Relaxed structures: AgPS

Biaxial strain was applied to AgPS in the (001) plane. Positive strain is tensile. Indices refer to the conventional cell of the ordered crystal (Pnma). The atoms and the rest of the lattice relaxed, so that the only stress is the imposed one.

AgPS (Pnma), relaxed in SG4 (VASP):
{"group": "Pnma", "cell": {"a": 11.818, "b": 3.483, "c": 5.796}, "sites": [["Ag", "4c", 0.1465, 0.25, 0.0875], ["P", "4c", 0.002, 0.25, 0.3724], ["S", "4c", 0.1599, 0.75, 0.7674]]}

AgPS (Pnma), -2.4% biaxial strain in the (001) plane, relaxed in r2SCAN (our DFT code):
{"group": "Pnma", "cell": {"a": 11.705, "b": 3.457, "c": 6.025}, "sites": [["Ag", "4c", 0.1457, 0.25, 0.0894], ["P", "4c", 0.0026, 0.25, 0.3761], ["S", "4c", 0.1579, 0.75, 0.7676]]}

AgPS (Pnma), -2.4% biaxial strain in the (001) plane, relaxed in PBEsol (our DFT code):
{"group": "Pnma", "cell": {"a": 11.535, "b": 3.433, "c": 5.949}, "sites": [["Ag", "4c", 0.148, 0.25, 0.0886], ["P", "4c", 0.0042, 0.25, 0.3744], ["S", "4c", 0.1594, 0.75, 0.7736]]}

AgPS (Pnma), -2.4% biaxial strain in the (001) plane, relaxed in SG4 (VASP):
{"group": "Pnma", "cell": {"a": 11.535, "b": 3.399, "c": 5.951}, "sites": [["Ag", "4c", 0.1451, 0.25, 0.0855], ["P", "4c", 0.0033, 0.25, 0.3747], ["S", "4c", 0.1606, 0.75, 0.7683]]}

AgPS (Pnma), -2.4% biaxial strain in the (001) plane, relaxed in HSE06 (our DFT code):
{"group": "Pnma", "cell": {"a": 11.731, "b": 3.461, "c": 6.059}, "sites": [["Ag", "4c", 0.1472, 0.25, 0.0878], ["P", "4c", 0.0031, 0.25, 0.378], ["S", "4c", 0.1561, 0.75, 0.7666]]}

AgPS (Pnma), -1.2% biaxial strain in the (001) plane, relaxed in r2SCAN (our DFT code):
{"group": "Pnma", "cell": {"a": 11.849, "b": 3.499, "c": 5.95}, "sites": [["Ag", "4c", 0.1465, 0.25, 0.0908], ["P", "4c", 0.002, 0.25, 0.3749], ["S", "4c", 0.1574, 0.75, 0.7675]]}

AgPS (Pnma), -1.2% biaxial strain in the (001) plane, relaxed in PBEsol (our DFT code):
{"group": "Pnma", "cell": {"a": 11.677, "b": 3.475, "c": 5.87}, "sites": [["Ag", "4c", 0.149, 0.25, 0.0901], ["P", "4c", 0.0036, 0.25, 0.3732], ["S", "4c", 0.1589, 0.75, 0.7739]]}

AgPS (Pnma), -1.2% biaxial strain in the (001) plane, relaxed in SG4 (VASP):
{"group": "Pnma", "cell": {"a": 11.677, "b": 3.441, "c": 5.873}, "sites": [["Ag", "4c", 0.1459, 0.25, 0.0869], ["P", "4c", 0.0026, 0.25, 0.3735], ["S", "4c", 0.1602, 0.75, 0.768]]}

AgPS (Pnma), -1.2% biaxial strain in the (001) plane, relaxed in HSE06 (our DFT code):
{"group": "Pnma", "cell": {"a": 11.875, "b": 3.503, "c": 5.986}, "sites": [["Ag", "4c", 0.1478, 0.25, 0.0891], ["P", "4c", 0.0024, 0.25, 0.377], ["S", "4c", 0.1557, 0.75, 0.7663]]}

AgPS (Pnma), +1.2% biaxial strain in the (001) plane, relaxed in r2SCAN (our DFT code):
{"group": "Pnma", "cell": {"a": 12.137, "b": 3.584, "c": 5.804}, "sites": [["Ag", "4c", 0.147, 0.25, 0.0912], ["P", "4c", 0.0007, 0.25, 0.3728], ["S", "4c", 0.1569, 0.75, 0.7655]]}

AgPS (Pnma), +1.2% biaxial strain in the (001) plane, relaxed in PBEsol (our DFT code):
{"group": "Pnma", "cell": {"a": 11.96, "b": 3.559, "c": 5.719}, "sites": [["Ag", "4c", 0.1494, 0.25, 0.0903], ["P", "4c", 0.0023, 0.25, 0.3711], ["S", "4c", 0.1586, 0.75, 0.7719]]}

AgPS (Pnma), +1.2% biaxial strain in the (001) plane, relaxed in SG4 (VASP):
{"group": "Pnma", "cell": {"a": 11.96, "b": 3.524, "c": 5.719}, "sites": [["Ag", "4c", 0.1467, 0.25, 0.0874], ["P", "4c", 0.0013, 0.25, 0.3714], ["S", "4c", 0.1596, 0.75, 0.7662]]}

AgPS (Pnma), +1.2% biaxial strain in the (001) plane, relaxed in HSE06 (our DFT code):
{"group": "Pnma", "cell": {"a": 12.163, "b": 3.588, "c": 5.849}, "sites": [["Ag", "4c", 0.1482, 0.25, 0.089], ["P", "4c", 0.0013, 0.25, 0.375], ["S", "4c", 0.1549, 0.75, 0.7647]]}

AgPS (Pnma), +2.4% biaxial strain in the (001) plane, relaxed in r2SCAN (our DFT code):
{"group": "Pnma", "cell": {"a": 12.281, "b": 3.627, "c": 5.732}, "sites": [["Ag", "4c", 0.1468, 0.25, 0.0904], ["P", "4c", 0.0001, 0.25, 0.3717], ["S", "4c", 0.1566, 0.75, 0.7641]]}

AgPS (Pnma), +2.4% biaxial strain in the (001) plane, relaxed in PBEsol (our DFT code):
{"group": "Pnma", "cell": {"a": 12.102, "b": 3.601, "c": 5.642}, "sites": [["Ag", "4c", 0.1495, 0.25, 0.0896], ["P", "4c", 0.0017, 0.25, 0.3701], ["S", "4c", 0.1583, 0.75, 0.7707]]}

AgPS (Pnma), +2.4% biaxial strain in the (001) plane, relaxed in SG4 (VASP):
{"group": "Pnma", "cell": {"a": 12.102, "b": 3.566, "c": 5.642}, "sites": [["Ag", "4c", 0.1465, 0.25, 0.0863], ["P", "4c", 0.0007, 0.25, 0.3704], ["S", "4c", 0.1594, 0.75, 0.7645]]}

AgPS (Pnma), +2.4% biaxial strain in the (001) plane, relaxed in HSE06 (our DFT code):
{"group": "Pnma", "cell": {"a": 12.308, "b": 3.631, "c": 5.781}, "sites": [["Ag", "4c", 0.1479, 0.25, 0.0879], ["P", "4c", 0.0007, 0.25, 0.3741], ["S", "4c", 0.1546, 0.75, 0.7633]]}

AgPS (Pnma), +2.4% biaxial strain in the (001) plane, other dimensions held, relaxed in r2SCAN (our DFT code):
{"group": "Pnma", "cell": {"a": 12.281, "b": 3.627, "c": 5.876}, "sites": [["Ag", "4c", 0.1471, 0.25, 0.0912], ["P", "4c", 0.0008, 0.25, 0.3732], ["S", "4c", 0.155, 0.75, 0.7662]]}

AgPS (Pnma), +2.4% biaxial strain in the (001) plane, other dimensions held, relaxed in PBEsol (our DFT code):
{"group": "Pnma", "cell": {"a": 12.102, "b": 3.601, "c": 5.794}, "sites": [["Ag", "4c", 0.1501, 0.25, 0.0915], ["P", "4c", 0.0023, 0.25, 0.3713], ["S", "4c", 0.1567, 0.75, 0.7735]]}

AgPS (Pnma), +2.4% biaxial strain in the (001) plane, other dimensions held, relaxed in SG4 (VASP):
{"group": "Pnma", "cell": {"a": 12.102, "b": 3.566, "c": 5.796}, "sites": [["Ag", "4c", 0.1474, 0.25, 0.0888], ["P", "4c", 0.0015, 0.25, 0.3717], ["S", "4c", 0.1575, 0.75, 0.7681]]}

AgPS (Pnma), +2.4% biaxial strain in the (001) plane, other dimensions held, relaxed in HSE06 (our DFT code):
{"group": "Pnma", "cell": {"a": 12.308, "b": 3.631, "c": 5.917}, "sites": [["Ag", "4c", 0.1478, 0.25, 0.0881], ["P", "4c", 0.0012, 0.25, 0.3756], ["S", "4c", 0.1532, 0.75, 0.7645]]}
